CrFeI4 (Cm)

This crystal was modelled from CrFeBr4 (Cm; itself made from CrI2 by substitution) by replacing Br by I.

How was it computed?
rev-vdW-DF2: plane-wave DFT (VASP), gave the structure
LAK: meta-GGA DFT (VASP), at the rev-vdW-DF2 geometry
LDA: plane-wave DFT (Quantum ESPRESSO), at the rev-vdW-DF2 geometry

Computing times, on virtual CPUs of a shared server
Method | k-points | One run
rev-vdW-DF2 (VASP) | 11×11×3 | not given
LDA (Quantum ESPRESSO) | 11×11×3 | 3.4 min on 16 CPUs
LAK (VASP) | 11×11×3 | not given
One run is the wall time to compute the 6-atom cell from scratch, at fixed geometry with those k-points, plus any analysis of its bands, orbitals and charges, which differs between methods.

The density of states is a broadened average over interpolated bands, and can be 20% or more from the value at the Fermi level itself. rev-vdW-DF2 often misses the gap of magnetic compounds like this one. The formation energy's elemental references include the I2 molecule. The spins were started parallel, and another order may lie lower.

Where are the atoms?
The crystal is monoclinic (Cm). Its primitive cell in extended XYZ format, in Å:
6
Lattice="3.5141 -1.9804 -0.0594 3.5141 1.9804 -0.0594 -0.1982 0 13.3492" pbc="T T T"
Cr 1.157 0 1.665
Fe 5.721 0 8.267
I 5.725 0 3.224
I 1.057 0 9.945
I 3.356 0 6.706
I 3.621 0 -0.02

What does the calculation predict?
Property | Method and value
Formation energy (eV/atom) | rev-vdW-DF2 gives −0.438
Spin moment per atom (μB) | rev-vdW-DF2 gives 1.30, LAK gives 1.32, LDA gives 1.31
Volume per atom (Å³) | rev-vdW-DF2 gives 30.96
Density of states at E_F (states/eV per atom) | rev-vdW-DF2 gives 1.01, LAK gives 0.60, LDA gives 1.19

It has no band gap in rev-vdW-DF2, and the states at the Fermi level are mainly Fe d and Cr d. Local-orbital vdW-DF2 in the program SIESTA disagrees on the volume per atom, giving 35.74 Å³. Local-orbital LDA in the program CP2K has no result, as it didn't converge within the allowed steps.